Relaxed structures: MgZn3O4

Biaxial strain was applied to MgZn3O4 in the (0001) plane. Positive strain is tensile. The atoms and the rest of the lattice relaxed, so that the only stress is the imposed one.

MgZn3O4 (P3m1), -2% biaxial strain in the (0001) plane, relaxed in r2SCAN (VASP):
{"group": "P3m1", "cell": {"a": 3.186, "c": 10.572}, "sites": [["Mg", "1a", 0, 0, 0.2504], ["O", "1a", 0, 0, 0.0645], ["O", "1a", 0, 0, 0.561], ["O", "1c", "2/3", "1/3", 0.3098], ["O", "1c", "2/3", "1/3", 0.8118], ["Zn", "1a", 0, 0, 0.7474], ["Zn", "1c", "2/3", "1/3", 0.4963], ["Zn", "1c", "2/3", "1/3", 0.9981]]}

MgZn3O4 (P3m1), -2% biaxial strain in the (0001) plane, relaxed in LDA (CP2K):
{"group": "P3m1", "cell": {"a": 3.159, "c": 10.503}, "sites": [["Mg", "1a", 0, 0, 0.2504], ["O", "1a", 0, 0, 0.063], ["O", "1a", 0, 0, 0.5616], ["O", "1c", "2/3", "1/3", 0.3114], ["O", "1c", "2/3", "1/3", 0.8117], ["Zn", "1a", 0, 0, 0.7473], ["Zn", "1c", "2/3", "1/3", 0.4967], ["Zn", "1c", "2/3", "1/3", 0.9972]]}

MgZn3O4 (P3m1), -1% biaxial strain in the (0001) plane, relaxed in r2SCAN (VASP):
{"group": "P3m1", "cell": {"a": 3.219, "c": 10.469}, "sites": [["Mg", "1a", 0, 0, 0.2515], ["O", "1a", 0, 0, 0.0634], ["O", "1a", 0, 0, 0.5595], ["O", "1c", "2/3", "1/3", 0.3084], ["O", "1c", "2/3", "1/3", 0.8108], ["Zn", "1a", 0, 0, 0.7487], ["Zn", "1c", "2/3", "1/3", 0.4972], ["Zn", "1c", "2/3", "1/3", 0.9999]]}

MgZn3O4 (P3m1), -1% biaxial strain in the (0001) plane, relaxed in LDA (CP2K):
{"group": "P3m1", "cell": {"a": 3.191, "c": 10.398}, "sites": [["Mg", "1a", 0, 0, 0.2519], ["O", "1a", 0, 0, 0.0617], ["O", "1a", 0, 0, 0.5602], ["O", "1c", "2/3", "1/3", 0.3104], ["O", "1c", "2/3", "1/3", 0.8102], ["Zn", "1a", 0, 0, 0.7485], ["Zn", "1c", "2/3", "1/3", 0.4981], ["Zn", "1c", "2/3", "1/3", 0.9984]]}

MgZn3O4 (P3m1), +1% biaxial strain in the (0001) plane, relaxed in r2SCAN (VASP):
{"group": "P3m1", "cell": {"a": 3.284, "c": 10.253}, "sites": [["Mg", "1a", 0, 0, 0.2538], ["O", "1a", 0, 0, 0.0605], ["O", "1a", 0, 0, 0.5569], ["O", "1c", "2/3", "1/3", 0.3062], ["O", "1c", "2/3", "1/3", 0.8079], ["Zn", "1a", 0, 0, 0.7516], ["Zn", "1c", "2/3", "1/3", 0.0023], ["Zn", "1c", "2/3", "1/3", 0.5002]]}

MgZn3O4 (P3m1), +1% biaxial strain in the (0001) plane, relaxed in LDA (CP2K):
{"group": "P3m1", "cell": {"a": 3.256, "c": 10.174}, "sites": [["Mg", "1a", 0, 0, 0.2548], ["O", "1a", 0, 0, 0.0589], ["O", "1a", 0, 0, 0.5572], ["O", "1c", "2/3", "1/3", 0.3083], ["O", "1c", "2/3", "1/3", 0.8071], ["Zn", "1a", 0, 0, 0.7512], ["Zn", "1c", "2/3", "1/3", 0.0009], ["Zn", "1c", "2/3", "1/3", 0.5011]]}

MgZn3O4 (P3m1), +2% biaxial strain in the (0001) plane, relaxed in r2SCAN (VASP):
{"group": "P3m1", "cell": {"a": 3.316, "c": 10.122}, "sites": [["Mg", "1a", 0, 0, 0.2552], ["O", "1a", 0, 0, 0.0588], ["O", "1a", 0, 0, 0.5552], ["O", "1c", "2/3", "1/3", 0.3049], ["O", "1c", "2/3", "1/3", 0.8062], ["Zn", "1a", 0, 0, 0.7533], ["Zn", "1c", "2/3", "1/3", 0.0038], ["Zn", "1c", "2/3", "1/3", 0.5021]]}

MgZn3O4 (P3m1), +2% biaxial strain in the (0001) plane, relaxed in LDA (CP2K):
{"group": "P3m1", "cell": {"a": 3.288, "c": 10.057}, "sites": [["Mg", "1a", 0, 0, 0.2556], ["O", "1a", 0, 0, 0.0573], ["O", "1a", 0, 0, 0.5559], ["O", "1c", "2/3", "1/3", 0.307], ["O", "1c", "2/3", "1/3", 0.8058], ["Zn", "1a", 0, 0, 0.7528], ["Zn", "1c", "2/3", "1/3", 0.0023], ["Zn", "1c", "2/3", "1/3", 0.5027]]}

MgZn3O4 (P3m1), +2% biaxial strain in the (0001) plane, other dimensions held, relaxed in r2SCAN (VASP):
{"group": "P3m1", "cell": {"a": 3.316, "c": 10.366}, "sites": [["Mg", "1a", 0, 0, 0.2537], ["O", "1a", 0, 0, 0.0604], ["O", "1a", 0, 0, 0.5572], ["O", "1c", "2/3", "1/3", 0.3068], ["O", "1c", "2/3", "1/3", 0.8079], ["Zn", "1a", 0, 0, 0.7513], ["Zn", "1c", "2/3", "1/3", 0.0017], ["Zn", "1c", "2/3", "1/3", 0.5004]]}

MgZn3O4 (P3m1), +2% biaxial strain in the (0001) plane, other dimensions held, relaxed in LDA (CP2K):
{"group": "P3m1", "cell": {"a": 3.288, "c": 10.292}, "sites": [["Mg", "1a", 0, 0, 0.2547], ["O", "1a", 0, 0, 0.0587], ["O", "1a", 0, 0, 0.5575], ["O", "1c", "2/3", "1/3", 0.309], ["O", "1c", "2/3", "1/3", 0.8072], ["Zn", "1a", 0, 0, 0.7509], ["Zn", "1c", "2/3", "1/3", 0.0003], ["Zn", "1c", "2/3", "1/3", 0.5011]]}
